Relaxed structures: MgFeF4

The outermost plane of F on both faces of a (100) film of MgFeF4 was replaced by H, Cl or Br. The film has 18 atoms in its cell. They relaxed, at the in-plane lattice that an earlier step gave it.

A (100) film of MgFeF4, about 10 Å thick ({110} on the underlying tetragonal axes), spin-polarized, relaxed in PBEsol:
18
Lattice="6.8209 0 0 0 3.0251 0 0 0 22.2775" pbc="T T F"
F 0 0 6.528
Mg 0 1.513 7.647
F 2.079 1.513 7.646
F 4.741 1.513 7.646
Fe 3.41 0 7.863
F 0 0 9.114
F 3.41 0 9.865
Fe 0 0 11.139
F 1.427 1.513 11.139
Mg 3.41 1.513 11.139
F 5.394 1.513 11.139
F 3.41 0 12.412
F 0 0 13.164
Fe 3.41 0 14.414
Mg 0 1.513 14.631
F 2.079 1.513 14.631
F 4.741 1.513 14.631
F 0 0 15.75

A (100) film of MgFeF4, about 10 Å thick ({110} on the underlying tetragonal axes), with H for the outermost F, spin-polarized, relaxed in PBEsol:
18
Lattice="6.8209 0 0 0 3.0251 0 0 0 22.2158" pbc="T T F"
H 0 0 6.529
Mg 0 1.513 7.597
F 2.085 1.513 7.573
F 4.736 1.513 7.573
Fe 3.41 0 7.831
F 0 0 9.091
F 3.41 0 9.831
Fe 0 0 11.108
F 1.431 1.513 11.108
Mg 3.41 1.513 11.108
F 5.39 1.513 11.108
F 3.41 0 12.385
F 0 0 13.125
Fe 3.41 0 14.385
Mg 0 1.513 14.619
F 2.085 1.513 14.642
F 4.736 1.513 14.642
H 0 0 15.687

A (100) film of MgFeF4, about 10 Å thick ({110} on the underlying tetragonal axes), with Cl for the outermost F, spin-polarized, relaxed in PBEsol:
18
Lattice="6.8209 0 0 0 3.0251 0 0 0 22.2158" pbc="T T F"
Cl 0 0 5.901
Mg 0 1.513 7.67
Fe 3.41 0 7.826
F 2.069 1.513 7.758
F 4.752 1.513 7.758
F 0 0 9.041
F 3.41 0 9.84
Fe 0 0 11.108
F 1.415 1.513 11.108
Mg 3.41 1.513 11.108
F 5.406 1.513 11.108
F 3.41 0 12.376
F 0 0 13.174
Fe 3.41 0 14.39
Mg 0 1.513 14.546
F 2.069 1.513 14.458
F 4.752 1.513 14.458
Cl 0 0 16.315

A (100) film of MgFeF4, about 10 Å thick ({110} on the underlying tetragonal axes), with Br for the outermost F, spin-polarized, relaxed in PBEsol:
18
Lattice="6.8209 0 0 0 3.0251 0 0 0 22.2158" pbc="T T F"
Br 0 0 5.612
Mg 0 1.513 7.688
F 2.037 1.513 7.694
F 4.784 1.513 7.694
Fe 3.41 0 7.818
F 0 0 8.973
F 3.41 0 9.837
Fe 0 0 11.108
F 1.416 1.513 11.108
Mg 3.41 1.513 11.108
F 5.405 1.513 11.108
F 3.41 0 12.379
F 0 0 13.243
Fe 3.41 0 14.398
Mg 0 1.513 14.528
F 2.037 1.513 14.522
F 4.784 1.513 14.522
Br 0 0 16.604
